Relaxed structures from a DFT study of B on Sc's site in Sc2O3 (Ia-3)

They can include metastable forms and reference structures, such as a clean host or a free molecule. Learned potentials proposed many of the starting structures, and made any amorphous part.

A periodic cell (BO96Sc63, charge -2), relaxed in r2SCAN:
160
Lattice="-9.8336 -9.8336 0 -9.8336 0 -9.8336 0 -9.8336 -9.8336" pbc="T T T"
O -11.186 -11.086 -18.705
O -13.813 -13.346 -18.38
O -16.061 -15.67 -18.257
B -8.451 -9.412 -17.565
Sc -12.66 -14.759 -17.219
Sc -11.985 -9.816 -17.223
Sc -9.789 -7.423 -16.974
Sc -14.766 -12.293 -16.863
O -8.499 -9.125 -16.207
O -13.785 -16.109 -16.055
O -16.053 -13.801 -16.144
O -13.485 -10.767 -16.15
O -10.811 -11.24 -16.028
O -15.585 -18.145 -15.945
O -18.268 -16.105 -15.736
O -13.375 -13.452 -15.692
O -11.187 -8.559 -15.708
Sc -12.309 -16.855 -14.767
Sc -14.763 -14.765 -14.773
Sc -7.306 -7.761 -14.811
Sc -9.83 -4.943 -14.77
Sc -17.215 -12.647 -14.745
Sc -12.32 -11.945 -14.749
Sc -9.862 -9.876 -14.719
O -13.327 -18.367 -13.792
O -16.167 -16.042 -13.821
O -11.238 -13.46 -13.825
O -8.462 -11.146 -13.802
O -13.354 -8.549 -13.841
O -10.793 -16.13 -13.479
O -15.688 -13.357 -13.467
O -13.832 -11.222 -13.472
O -8.899 -8.458 -13.515
O -10.765 -6.316 -13.473
O -13.48 -15.678 -13.369
O -18.378 -13.813 -13.357
O -11.137 -10.783 -13.354
O -6.206 -8.899 -13.35
O -8.557 -13.829 -13.341
Sc -14.76 -17.219 -12.667
Sc -9.835 -12.306 -12.647
Sc -16.854 -14.746 -12.3
Sc -11.969 -14.735 -12.304
Sc -12.654 -9.826 -12.285
Sc -7.723 -9.844 -12.324
Sc -2.802 -9.828 -12.298
Sc -11.937 -4.911 -12.299
Sc -9.849 -17.184 -11.964
Sc -4.904 -12.297 -11.951
Sc -9.823 -7.379 -11.966
Sc -14.763 -12.273 -11.936
O -11.129 -18.686 -11.226
O -8.567 -15.678 -11.229
O -13.486 -13.811 -11.229
O -16.034 -10.764 -11.245
O -6.21 -10.782 -11.244
O -11.102 -8.891 -11.246
O -8.547 -5.848 -11.235
O -10.805 -13.333 -11.136
O -18.726 -11.181 -11.052
O -8.899 -11.23 -11.128
O -4.024 -8.455 -11.14
O -13.768 -8.436 -11.143
O -5.854 -6.303 -11.132
O -10.77 -3.509 -11.114
O -11.259 -16.005 -10.795
O -16.174 -13.451 -10.778
O -6.307 -13.458 -10.762
O -13.329 -11.13 -10.806
O -3.523 -11.112 -10.75
O -8.43 -8.541 -10.806
O -11.21 -6.2 -10.783
Sc -9.845 -14.72 -9.862
Sc -2.526 -7.69 -9.878
Sc -9.785 -19.503 -9.759
Sc -7.416 -16.919 -9.761
Sc -12.314 -12.636 -9.824
Sc -17.148 -11.908 -9.783
Sc -7.377 -11.938 -9.847
Sc -14.756 -9.854 -9.766
Sc -9.829 -9.83 -9.849
Sc -4.941 -9.834 -9.845
Sc -12.295 -7.724 -9.84
Sc -7.379 -7.013 -9.85
Sc -14.765 -4.938 -9.832
Sc -9.832 -4.9 -9.839
Sc -4.934 -4.889 -9.821
Sc -12.285 -2.782 -9.825
O -15.958 -8.432 -9.102
O -8.446 -13.432 -8.906
O -11.217 -11.116 -8.902
O -6.346 -8.54 -8.903
O -13.353 -6.203 -8.91
O -3.565 -6.2 -8.902
O -8.456 -3.577 -8.882
O -15.581 -11.365 -8.652
O -8.958 -16.045 -8.562
O -10.741 -8.431 -8.56
O -1.144 -8.345 -8.562
O -8.902 -6.289 -8.556
O -13.789 -13.386 -8.535
O -5.869 -11.225 -8.548
O -6.23 -5.848 -8.453
O -11.121 -13.796 -8.442
O -8.547 -10.76 -8.449
O -13.408 -8.902 -8.434
O -3.701 -8.906 -8.443
O -11.125 -3.968 -8.44
O -8.49 -0.882 -8.21
Sc -9.836 -12.289 -7.734
Sc -14.79 -7.442 -7.741
Sc -4.941 -7.366 -7.733
Sc -9.86 -2.474 -7.688
Sc -7.742 -14.748 -7.392
Sc -11.916 -9.831 -7.377
Sc -7.033 -9.829 -7.38
Sc -7.736 -4.899 -7.372
Sc -2.813 -4.911 -7.376
Sc -9.831 -7.367 -7.029
Sc -4.961 -2.395 -7.012
O -13.415 -10.766 -6.32
O -8.546 -8.894 -6.318
O -1.285 -5.854 -6.321
O -11.114 -5.845 -6.328
O -6.215 -4.017 -6.313
O -8.899 -13.37 -6.206
O -10.743 -11.226 -6.2
O -5.865 -8.437 -6.212
O -3.977 -6.322 -6.213
O -8.912 -3.532 -6.197
O -6.328 -11.119 -5.857
O -11.214 -8.536 -5.86
O -8.44 -6.206 -5.862
O -3.517 -3.633 -5.844
O -6.145 -1.425 -5.641
Sc -14.766 -9.828 -4.987
Sc -12.291 -11.943 -4.916
Sc -9.829 -9.829 -4.912
Sc -4.93 -9.824 -4.916
Sc -7.375 -7.722 -4.914
Sc -2.439 -7.031 -4.944
Sc -9.832 -4.916 -4.915
Sc -4.912 -4.915 -4.92
Sc -7.342 -2.812 -4.914
O -8.433 -11.122 -3.957
O -6.309 -6.214 -3.982
O -1.371 -3.628 -3.972
O -8.904 -8.426 -3.654
O -5.841 -3.562 -3.601
O -3.932 -1.398 -3.607
O -11.098 -10.768 -3.512
O -6.207 -8.892 -3.527
O -3.613 -5.864 -3.528
Sc -9.815 -12.27 -2.774
Sc -4.914 -7.374 -2.793
Sc -7.727 -9.828 -2.439
Sc -7.022 -4.935 -2.44
O -3.615 -3.973 -1.387
O -5.859 -6.298 -1.296
O -8.447 -8.506 -1.021

A periodic cell (BO96Sc63, charge -1, atomic moments summing to 0.7 μB), relaxed in r2SCAN:
160
Lattice="-9.8336 -9.8336 0 -9.8336 0 -9.8336 0 -9.8336 -9.8336" pbc="T T T"
Sc -19.635 -19.63 -19.627
O -11.153 -11.117 -18.701
O -13.808 -13.34 -18.366
O -16.047 -15.64 -18.272
Sc -12.651 -14.755 -17.201
Sc -11.949 -9.853 -17.174
Sc -9.808 -7.405 -16.851
Sc -14.766 -12.301 -16.835
B -7.852 -10.333 -16.685
O -8.388 -9.088 -16.204
O -16.061 -13.82 -16.117
O -13.499 -10.768 -16.128
O -13.788 -16.105 -16.043
O -10.882 -11.285 -16.015
O -15.567 -18.085 -15.902
O -18.281 -16.1 -15.683
O -13.384 -13.463 -15.671
O -11.161 -8.575 -15.683
Sc -14.799 -19.586 -14.825
Sc -12.325 -16.867 -14.759
Sc -9.783 -9.964 -14.762
Sc -7.327 -7.746 -14.755
Sc -14.763 -14.773 -14.747
Sc -9.863 -14.802 -14.715
Sc -17.215 -12.655 -14.718
Sc -12.331 -11.969 -14.712
Sc -14.765 -9.837 -14.727
Sc -9.839 -4.931 -14.733
O -13.381 -18.395 -13.816
O -16.165 -16.046 -13.775
O -11.256 -13.5 -13.777
O -13.355 -8.549 -13.83
O -8.412 -11.155 -13.693
O -8.893 -8.468 -13.48
O -10.777 -6.318 -13.455
O -10.809 -16.186 -13.438
O -8.571 -13.817 -13.37
O -15.693 -13.365 -13.442
O -13.837 -11.223 -13.448
O -13.483 -15.71 -13.341
O -18.392 -13.82 -13.331
O -11.118 -10.819 -13.334
O -6.211 -8.927 -13.337
Sc -14.766 -17.225 -12.631
Sc -9.851 -12.32 -12.594
Sc -16.863 -14.756 -12.268
Sc -11.962 -14.779 -12.268
Sc -12.632 -9.837 -12.281
Sc -7.735 -9.833 -12.258
Sc -2.828 -9.842 -12.289
Sc -11.947 -4.92 -12.278
Sc -9.835 -17.218 -11.919
Sc -14.751 -12.287 -11.915
Sc -4.936 -12.28 -11.946
Sc -9.828 -7.393 -11.948
O -16.041 -10.777 -11.257
O -11.112 -18.763 -11.182
O -8.554 -15.677 -11.243
O -13.472 -13.833 -11.206
O -6.21 -10.764 -11.193
O -11.106 -8.901 -11.216
O -8.547 -5.863 -11.207
O -10.787 -13.383 -11.093
O -8.912 -11.244 -11.071
O -13.772 -8.426 -11.144
O -3.975 -8.445 -11.111
O -5.859 -6.329 -11.097
O -10.773 -3.523 -11.101
O -18.724 -11.218 -11.024
O -16.153 -13.479 -10.757
O -6.32 -13.448 -10.777
O -13.316 -11.132 -10.798
O -3.521 -11.119 -10.755
O -11.219 -6.206 -10.765
O -11.228 -16.062 -10.747
O -8.447 -8.547 -10.749
Sc -7.332 -16.849 -9.833
Sc -9.829 -14.767 -9.816
Sc -4.913 -14.743 -9.829
Sc -12.305 -12.649 -9.819
Sc -17.13 -11.938 -9.772
Sc -7.382 -11.948 -9.809
Sc -14.769 -9.818 -9.801
Sc -9.846 -9.843 -9.81
Sc -4.923 -9.843 -9.814
Sc -12.3 -7.724 -9.824
Sc -2.46 -7.746 -9.812
Sc -7.385 -7.029 -9.815
Sc -9.835 -4.907 -9.81
Sc -4.92 -4.929 -9.816
Sc -12.275 -2.798 -9.806
O -16.002 -8.421 -9.076
O -8.444 -13.471 -8.872
O -11.238 -11.134 -8.868
O -6.316 -8.552 -8.877
O -13.36 -6.198 -8.9
O -3.529 -6.229 -8.884
O -8.432 -3.608 -8.857
O -15.511 -11.388 -8.739
O -8.899 -16.158 -8.534
O -13.79 -13.405 -8.52
O -5.864 -11.231 -8.521
O -10.772 -8.454 -8.523
O -0.934 -8.447 -8.517
O -8.904 -6.314 -8.526
O -11.117 -13.824 -8.421
O -8.555 -10.783 -8.407
O -13.438 -8.9 -8.428
O -3.627 -8.911 -8.421
O -6.209 -5.864 -8.412
O -11.118 -3.978 -8.421
O -8.353 -0.897 -8.144
Sc -9.848 -12.306 -7.702
Sc -14.798 -7.419 -7.739
Sc -4.92 -7.386 -7.708
Sc -9.802 -2.455 -7.638
Sc -7.733 -14.769 -7.366
Sc -11.963 -9.841 -7.364
Sc -7.034 -9.843 -7.352
Sc -7.741 -4.939 -7.357
Sc -2.812 -4.926 -7.36
Sc -4.973 -2.417 -7.116
Sc -9.844 -7.395 -7.004
O -13.54 -10.783 -6.313
O -8.558 -8.92 -6.283
O -11.127 -5.88 -6.301
O -1.272 -5.888 -6.315
O -6.24 -3.899 -6.325
O -8.905 -13.378 -6.181
O -10.807 -11.244 -6.181
O -5.868 -8.445 -6.189
O -3.981 -6.313 -6.196
O -8.962 -3.634 -6.185
O -6.699 -1.088 -6.198
O -3.538 -3.626 -5.858
O -6.336 -11.129 -5.829
O -11.243 -8.565 -5.837
O -8.448 -6.24 -5.836
Sc -7.495 -2.771 -4.984
Sc -12.338 -11.948 -4.903
Sc -9.851 -9.848 -4.893
Sc -7.383 -7.736 -4.892
Sc -2.446 -7.046 -4.917
Sc -4.935 -4.882 -4.924
O -6.313 -6.189 -3.991
O -1.396 -3.627 -3.963
O -8.453 -11.131 -3.93
O -5.89 -3.476 -3.659
O -8.91 -8.451 -3.611
O -4.016 -1.376 -3.634
O -11.137 -10.783 -3.496
O -6.213 -8.879 -3.499
O -3.626 -5.842 -3.536
Sc -9.838 -12.289 -2.766
Sc -4.906 -7.361 -2.804
Sc -7.029 -4.894 -2.474
Sc -7.726 -9.834 -2.421
O -3.625 -3.959 -1.39
O -5.839 -6.264 -1.316
O -8.445 -8.533 -0.924

A periodic cell (BO96Sc63, charge +1, atomic moments summing to 0.8 μB), relaxed in r2SCAN:
160
Lattice="-9.8336 -9.8336 0 -9.8336 0 -9.8336 0 -9.8336 -9.8336" pbc="T T T"
O -11.141 -11.118 -18.712
O -13.803 -13.344 -18.381
O -16.041 -15.665 -18.281
Sc -12.659 -14.761 -17.212
Sc -11.924 -9.841 -17.194
Sc -14.75 -12.292 -16.855
Sc -9.82 -7.366 -16.876
B -7.751 -10.267 -16.804
O -8.394 -9.178 -16.199
O -16.047 -13.809 -16.139
O -13.451 -10.767 -16.145
O -13.784 -16.109 -16.049
O -10.764 -11.241 -16.021
O -15.577 -18.114 -15.919
O -18.276 -16.117 -15.708
O -13.366 -13.454 -15.684
O -11.149 -8.549 -15.686
Sc -14.738 -19.545 -14.789
Sc -12.303 -16.847 -14.765
Sc -14.754 -14.758 -14.762
Sc -7.306 -7.74 -14.762
Sc -9.854 -14.776 -14.741
Sc -17.205 -12.644 -14.741
Sc -12.304 -11.958 -14.745
Sc -9.856 -9.862 -14.684
Sc -9.824 -4.925 -14.744
O -13.36 -18.375 -13.812
O -16.157 -16.04 -13.79
O -11.234 -13.473 -13.799
O -8.42 -11.134 -13.802
O -13.342 -8.541 -13.836
O -10.785 -16.152 -13.457
O -15.69 -13.356 -13.455
O -13.809 -11.221 -13.467
O -8.889 -8.452 -13.491
O -10.77 -6.309 -13.471
O -13.473 -15.691 -13.35
O -18.388 -13.814 -13.351
O -8.547 -13.811 -13.374
O -11.111 -10.788 -13.343
O -6.199 -8.915 -13.342
Sc -14.75 -17.199 -12.629
Sc -9.834 -12.311 -12.621
Sc -11.955 -14.758 -12.284
Sc -16.863 -14.747 -12.297
Sc -12.63 -9.82 -12.292
Sc -7.718 -9.835 -12.274
Sc -2.815 -9.833 -12.284
Sc -11.941 -4.913 -12.289
Sc -9.822 -7.376 -11.954
Sc -9.826 -17.195 -11.94
Sc -14.743 -12.276 -11.944
Sc -4.923 -12.271 -11.939
O -11.106 -18.743 -11.191
O -8.546 -15.673 -11.242
O -13.47 -13.809 -11.212
O -16.043 -10.775 -11.238
O -6.2 -10.758 -11.205
O -11.101 -8.892 -11.23
O -13.771 -8.415 -11.15
O -8.54 -5.853 -11.223
O -10.778 -13.357 -11.115
O -8.889 -11.234 -11.115
O -3.966 -8.427 -11.115
O -5.851 -6.3 -11.11
O -10.766 -3.518 -11.118
O -18.728 -11.216 -11.041
O -11.227 -16.042 -10.767
O -16.157 -13.454 -10.764
O -6.308 -13.449 -10.776
O -13.337 -11.11 -10.799
O -3.51 -11.109 -10.759
O -8.429 -8.54 -10.777
O -11.211 -6.199 -10.78
Sc -17.203 -11.962 -9.854
Sc -14.742 -9.745 -9.87
Sc -9.827 -19.604 -9.831
Sc -7.34 -16.856 -9.836
Sc -9.832 -14.751 -9.831
Sc -12.288 -12.619 -9.846
Sc -7.371 -11.942 -9.819
Sc -9.827 -9.834 -9.829
Sc -4.913 -9.828 -9.817
Sc -12.277 -7.71 -9.828
Sc -2.461 -7.716 -9.824
Sc -7.377 -7.021 -9.827
Sc -14.739 -4.915 -9.835
Sc -9.833 -4.921 -9.84
Sc -4.926 -4.919 -9.836
Sc -12.286 -2.799 -9.834
O -16.034 -8.476 -9.044
O -8.447 -13.464 -8.886
O -11.224 -11.118 -8.889
O -6.304 -8.534 -8.888
O -13.354 -6.202 -8.906
O -3.524 -6.181 -8.891
O -8.454 -3.6 -8.887
O -15.51 -11.403 -8.693
O -8.903 -16.146 -8.551
O -13.848 -13.309 -8.537
O -5.852 -11.218 -8.535
O -13.439 -8.901 -8.451
O -10.761 -8.444 -8.539
O -0.927 -8.438 -8.529
O -8.894 -6.302 -8.54
O -11.143 -13.804 -8.44
O -8.545 -10.776 -8.426
O -3.611 -8.882 -8.425
O -6.204 -5.841 -8.424
O -11.121 -3.979 -8.437
O -8.319 -0.92 -8.164
Sc -9.841 -12.294 -7.716
Sc -14.789 -7.418 -7.734
Sc -4.916 -7.37 -7.714
Sc -9.863 -2.515 -7.697
Sc -7.72 -14.761 -7.383
Sc -11.954 -9.831 -7.381
Sc -7.023 -9.831 -7.367
Sc -7.732 -4.928 -7.37
Sc -2.799 -4.917 -7.364
Sc -9.832 -7.385 -7.019
Sc -4.928 -2.467 -7.007
O -13.537 -10.775 -6.302
O -8.547 -8.904 -6.296
O -11.115 -5.859 -6.315
O -1.273 -5.872 -6.338
O -6.22 -3.924 -6.295
O -6.737 -1.144 -6.289
O -8.898 -13.378 -6.197
O -10.802 -11.23 -6.193
O -5.854 -8.433 -6.199
O -3.971 -6.3 -6.2
O -8.92 -3.554 -6.197
O -11.238 -8.55 -5.853
O -8.436 -6.21 -5.852
O -3.531 -3.622 -5.862
O -6.312 -11.12 -5.845
Sc -12.312 -11.933 -4.898
Sc -9.842 -9.829 -4.906
Sc -4.913 -9.829 -4.918
Sc -7.375 -7.725 -4.911
Sc -2.448 -7.027 -4.918
Sc -4.92 -4.912 -4.91
Sc -7.441 -2.826 -4.916
O -6.306 -6.189 -3.985
O -1.388 -3.624 -3.98
O -8.446 -11.123 -3.945
O -5.873 -3.478 -3.652
O -8.897 -8.437 -3.623
O -4.007 -1.365 -3.634
O -11.13 -10.773 -3.505
O -6.199 -8.883 -3.514
O -3.62 -5.841 -3.539
Sc -9.838 -12.287 -2.794
Sc -4.905 -7.356 -2.817
Sc -7.717 -9.819 -2.45
Sc -7.017 -4.904 -2.451
O -3.619 -3.957 -1.401
O -5.84 -6.283 -1.312
O -8.443 -8.535 -0.936

A periodic cell (BO96Sc63, charge +3, atomic moments summing to 0.9 μB), relaxed in r2SCAN:
160
Lattice="-9.8336 -9.8336 0 -9.8336 0 -9.8336 0 -9.8336 -9.8336" pbc="T T T"
O -11.038 -11.138 -18.704
O -13.81 -13.37 -18.382
O -16.046 -15.789 -18.283
Sc -12.682 -14.788 -17.198
Sc -11.896 -9.834 -17.201
Sc -14.744 -12.289 -16.863
Sc -9.823 -7.358 -16.878
B -6.994 -9.633 -16.45
O -16.033 -13.827 -16.159
O -13.433 -10.781 -16.161
O -15.856 -18.403 -16.124
O -8.329 -9.171 -16.108
O -13.86 -16.219 -16.028
O -10.767 -11.247 -16.02
O -18.279 -16.105 -15.705
O -13.353 -13.49 -15.689
O -11.122 -8.552 -15.702
Sc -17.204 -12.638 -14.757
Sc -12.28 -16.863 -14.742
Sc -9.829 -14.766 -14.722
Sc -19.662 -14.747 -14.747
Sc -14.753 -14.749 -14.749
Sc -12.295 -11.962 -14.741
Sc -9.814 -9.884 -14.715
Sc -4.881 -9.827 -14.71
Sc -7.399 -7.701 -14.663
O -13.374 -18.387 -13.827
O -16.146 -16.048 -13.809
O -11.221 -13.468 -13.797
O -8.413 -11.118 -13.769
O -13.328 -8.538 -13.834
O -10.777 -16.147 -13.46
O -15.682 -13.369 -13.478
O -13.793 -11.223 -13.48
O -8.899 -8.435 -13.465
O -10.765 -6.303 -13.461
O -13.462 -15.694 -13.358
O -18.375 -13.811 -13.356
O -8.529 -13.799 -13.36
O -11.099 -10.783 -13.354
O -6.195 -8.89 -13.362
Sc -14.738 -17.198 -12.62
Sc -9.824 -12.299 -12.615
Sc -16.862 -14.764 -12.311
Sc -11.949 -14.744 -12.286
Sc -12.61 -9.814 -12.323
Sc -2.821 -9.84 -12.296
Sc -11.936 -4.909 -12.297
Sc -7.711 -9.829 -12.249
Sc -9.822 -17.167 -11.97
Sc -14.707 -12.307 -11.996
Sc -4.921 -12.288 -11.919
Sc -9.834 -7.367 -11.931
O -11.123 -18.707 -11.255
O -15.992 -10.779 -11.278
O -8.542 -15.662 -11.238
O -13.461 -13.808 -11.22
O -6.186 -10.761 -11.21
O -11.116 -8.879 -11.225
O -8.541 -5.837 -11.218
O -10.771 -13.35 -11.11
O -8.884 -11.219 -11.101
O -13.813 -8.448 -11.127
O -3.956 -8.431 -11.119
O -5.851 -6.305 -11.112
O -10.764 -3.504 -11.112
O -18.691 -11.197 -11.038
O -11.218 -16.032 -10.774
O -16.148 -13.478 -10.809
O -6.297 -13.466 -10.765
O -13.309 -11.124 -10.811
O -8.437 -8.526 -10.76
O -11.218 -6.186 -10.758
O -3.485 -11.112 -10.75
Sc -9.91 -19.58 -9.965
Sc -7.438 -16.8 -9.89
Sc -17.114 -12.007 -9.946
Sc -14.647 -9.904 -9.9
Sc -9.823 -4.907 -9.858
Sc -14.735 -14.755 -9.827
Sc -9.847 -14.726 -9.824
Sc -12.272 -12.636 -9.824
Sc -7.366 -11.94 -9.813
Sc -9.828 -9.829 -9.819
Sc -4.906 -9.819 -9.811
Sc -12.282 -7.721 -9.835
Sc -2.471 -7.691 -9.824
Sc -7.367 -7.008 -9.817
Sc -14.75 -4.929 -9.835
Sc -12.292 -2.809 -9.845
O -8.426 -13.468 -8.884
O -11.229 -11.109 -8.88
O -16.231 -8.666 -8.891
O -6.293 -8.526 -8.889
O -13.382 -6.236 -8.879
O -3.519 -6.184 -8.892
O -8.473 -3.438 -8.825
O -15.568 -11.415 -8.71
O -8.906 -16.137 -8.559
O -0.901 -8.449 -8.566
O -13.816 -13.329 -8.534
O -5.841 -11.215 -8.539
O -13.494 -8.914 -8.451
O -10.782 -8.423 -8.536
O -8.886 -6.236 -8.538
O -11.119 -13.797 -8.432
O -8.54 -10.77 -8.428
O -3.592 -8.882 -8.426
O -6.197 -5.82 -8.421
O -11.161 -4.034 -8.433
O -16.944 -9.718 -8.255
Sc -9.823 -12.283 -7.712
Sc -14.732 -7.394 -7.707
Sc -4.907 -7.365 -7.712
Sc -9.987 -2.639 -7.632
Sc -7.716 -14.76 -7.378
Sc -11.939 -9.825 -7.364
Sc -7.019 -9.825 -7.371
Sc -7.707 -4.885 -7.352
Sc -2.8 -4.9 -7.363
Sc -9.828 -7.356 -7.026
Sc -4.911 -2.433 -7.027
O -13.491 -10.752 -6.288
O -8.541 -8.879 -6.31
O -1.265 -5.874 -6.339
O -11.14 -5.849 -6.296
O -6.207 -3.878 -6.292
O -8.886 -13.379 -6.203
O -10.774 -11.218 -6.194
O -5.841 -8.434 -6.207
O -3.964 -6.289 -6.199
O -8.908 -3.54 -6.164
O -6.517 -1.067 -6.065
O -6.3 -11.122 -5.853
O -8.425 -6.188 -5.861
O -3.516 -3.604 -5.86
O -11.219 -8.539 -5.847
Sc -12.274 -11.936 -4.912
Sc -9.821 -9.819 -4.912
Sc -4.901 -9.828 -4.937
Sc -7.357 -7.71 -4.929
Sc -2.437 -7.022 -4.921
Sc -4.903 -4.891 -4.913
Sc -7.409 -2.772 -4.909
O -6.291 -6.18 -3.988
O -1.375 -3.618 -3.976
O -8.431 -11.119 -3.947
O -8.875 -8.427 -3.627
O -5.861 -3.472 -3.637
O -3.998 -1.381 -3.626
O -11.118 -10.769 -3.502
O -6.186 -8.88 -3.536
O -3.614 -5.843 -3.532
Sc -9.822 -12.285 -2.796
Sc -4.906 -7.365 -2.824
Sc -7.692 -9.814 -2.478
Sc -7.003 -4.894 -2.477
O -3.619 -3.976 -1.379
O -5.863 -6.324 -1.291
O -8.438 -8.525 -0.938

A periodic cell (BO48Sc31), relaxed in r2SCAN:
80
Lattice="0 0 -9.8336 0 9.8336 0 9.8336 0 0" pbc="T T T"
Sc 7.352 2.14 -9.822
Sc 2.392 2.792 -9.828
Sc 4.901 4.881 -9.808
Sc 9.797 4.912 -9.832
Sc 7.365 7.018 -9.817
O 6.297 3.644 -8.875
O 1.356 6.261 -8.882
O 8.528 8.544 -8.906
O 3.316 1.059 -8.81
O 8.861 1.402 -8.567
O 0.906 3.545 -8.551
O 6.161 0.922 -8.464
O 5.787 6.357 -8.548
O 3.796 8.594 -8.484
O 1.531 9.182 -8.538
O 3.595 3.868 -8.428
O 8.53 5.888 -8.406
B 2.826 9.639 -8.45
Sc 9.812 7.354 -7.696
Sc 4.885 2.404 -7.641
Sc 2.088 4.899 -7.357
Sc 7.718 9.832 -7.378
Sc 6.988 4.939 -7.349
Sc 9.824 2.437 -7.013
Sc 4.856 7.411 -6.95
O 1.192 1.008 -6.264
O 8.52 3.997 -6.298
O 3.599 5.812 -6.32
O 6.209 8.9 -6.332
O 5.858 3.548 -6.218
O 0.914 6.305 -6.205
O 8.886 8.444 -6.224
O 4.072 1.502 -6.089
O 8.37 1.284 -5.879
O 1.384 3.65 -5.859
O 6.257 6.226 -5.844
O 3.651 8.41 -5.646
Sc 0.024 0.018 -4.961
Sc 4.868 0.004 -4.958
Sc 2.442 2.049 -4.997
Sc 7.351 2.806 -4.92
Sc 4.88 4.895 -4.915
Sc 9.818 4.909 -4.917
Sc 2.456 7.02 -4.904
Sc 7.359 7.736 -4.923
O 3.493 3.609 -3.966
O 8.415 6.205 -3.981
O 1.364 8.531 -3.968
O 6.313 1.292 -3.943
O 0.919 1.369 -3.606
O 8.872 3.523 -3.63
O 3.965 6.263 -3.601
O 5.881 8.43 -3.604
O 3.607 0.917 -3.502
O 6.177 3.978 -3.523
O 1.262 5.835 -3.497
O 8.533 8.895 -3.532
Sc 4.88 2.439 -2.83
Sc 9.803 7.373 -2.829
Sc 7.031 0.003 -2.503
Sc 2.79 4.872 -2.472
Sc 7.697 4.915 -2.466
Sc 2.098 9.828 -2.491
Sc 9.82 2.46 -2.135
Sc 4.922 7.347 -2.137
O 8.528 0.963 -1.397
O 1.267 3.971 -1.362
O 6.19 5.843 -1.367
O 3.632 8.853 -1.383
O 5.825 1.388 -1.274
O 3.944 3.476 -1.263
O 8.867 6.308 -1.283
O 0.91 8.42 -1.281
O 1.38 1.291 -0.96
O 8.419 3.64 -0.938
O 3.51 6.165 -0.935
O 6.319 8.543 -0.912
Sc 2.411 7.641 -0.128
Sc 4.993 9.821 -0.068
Sc 9.803 0.054 -0.039

A periodic cell (BO48Sc31, charge +2), relaxed in r2SCAN:
80
Lattice="0 0 -9.8336 0 9.8336 0 9.8336 0 0" pbc="T T T"
Sc 4.99 0.033 -9.814
Sc 4.901 4.957 -9.817
Sc 7.367 7.047 -9.81
Sc 2.496 7.808 -9.76
O 6.304 3.668 -8.881
O 1.394 6.301 -8.855
O 8.484 8.55 -8.879
O 3.501 1.279 -8.85
O 8.893 1.419 -8.592
O 0.929 3.583 -8.588
O 3.623 3.962 -8.454
O 5.787 6.394 -8.534
O 6.241 0.983 -8.425
O 8.519 5.859 -8.42
O 1.232 9.051 -8.345
O 3.843 8.872 -8.221
B 3.248 0.341 -7.707
Sc 4.944 2.493 -7.746
Sc 9.801 7.32 -7.662
Sc 7.773 0.002 -7.375
O 1.797 0.151 -7.369
Sc 2.116 4.912 -7.382
Sc 6.98 4.963 -7.368
Sc 9.722 2.594 -7.128
Sc 4.87 7.438 -6.935
O 3.763 1.085 -6.484
O 8.506 3.997 -6.325
O 3.619 5.798 -6.299
O 6.267 8.905 -6.303
O 5.806 3.453 -6.18
O 0.927 6.229 -6.185
O 8.922 8.426 -6.166
O 8.634 1.287 -5.885
O 1.378 3.444 -5.937
O 6.287 6.204 -5.834
O 3.738 8.337 -5.511
Sc 2.557 2.116 -4.899
Sc 7.392 2.777 -4.904
Sc 0.012 4.887 -4.885
Sc 4.923 4.918 -4.898
Sc 2.481 6.97 -4.881
Sc 7.375 7.688 -4.897
Sc 4.94 9.765 -4.929
Sc 9.791 9.726 -4.809
O 6.361 1.276 -3.977
O 3.52 3.594 -3.987
O 8.476 6.186 -3.969
O 1.393 8.512 -3.932
O 1.017 1.375 -3.754
O 3.687 0.948 -3.556
O 8.896 3.5 -3.641
O 3.999 6.245 -3.563
O 5.912 8.433 -3.593
O 6.222 3.96 -3.529
O 1.29 5.805 -3.492
O 8.575 8.877 -3.485
Sc 4.954 2.463 -2.792
Sc 0.037 7.329 -2.759
Sc 7.028 0.002 -2.452
Sc 7.711 4.926 -2.45
Sc 2.167 9.821 -2.469
Sc 2.829 4.922 -2.419
Sc 0.029 2.484 -2.149
Sc 4.928 7.379 -2.096
O 8.557 0.979 -1.431
O 1.296 3.984 -1.383
O 6.2 5.87 -1.376
O 5.862 1.402 -1.27
O 3.982 3.534 -1.28
O 8.878 6.333 -1.272
O 3.66 8.924 -1.313
O 0.993 8.432 -1.206
O 1.408 1.289 -1.002
O 8.47 3.65 -0.956
O 3.508 6.263 -0.875
O 6.314 8.57 -0.897
Sc 9.79 0.048 -0.066
Sc 7.383 2.163 -0.015
Sc 2.441 2.812 -0.014
Sc 0.011 4.966 -0.024
